Relaxed structures: Ca4Cu2S5O

In Ca4Cu2S5O, every Ca atom was replaced by Mg, Cd or Ba. Each began in the structure of Ca4Cu2S5O, and the atoms and the lattice relaxed within its symmetry.

Ca4Cu2S5O (C2/m), unstable to distortion according to a learned potential, relaxed in PBEsol (VASP):
{"group": "C2/m", "cell": {"a": 5.704, "b": 14.031, "c": 5.7, "beta": 98.3}, "sites": [["Ca", "8j", 0.2369, 0.3614, 0.2378], ["Cu", "4i", 0.2322, 0.5, 0.7701], ["O", "2b", 0, 0.5, 0], ["S", "2c", 0, 0, 0.5], ["S", "8j", 0.2495, 0.341, 0.7509]]}

Cd4Cu2S5O (C2/m), held on the lattice of Ca4Cu2S5O, relaxed in PBEsol (VASP):
{"group": "C2/m", "cell": {"a": 5.703, "b": 14.032, "c": 5.7, "beta": 98.3}, "sites": [["Cd", "8j", 0.2328, 0.3605, 0.2291], ["Cu", "4i", 0.2234, 0.5, 0.7684], ["O", "2b", 0, 0.5, 0], ["S", "2c", 0, 0, 0.5], ["S", "8j", 0.226, 0.3392, 0.7659]]}
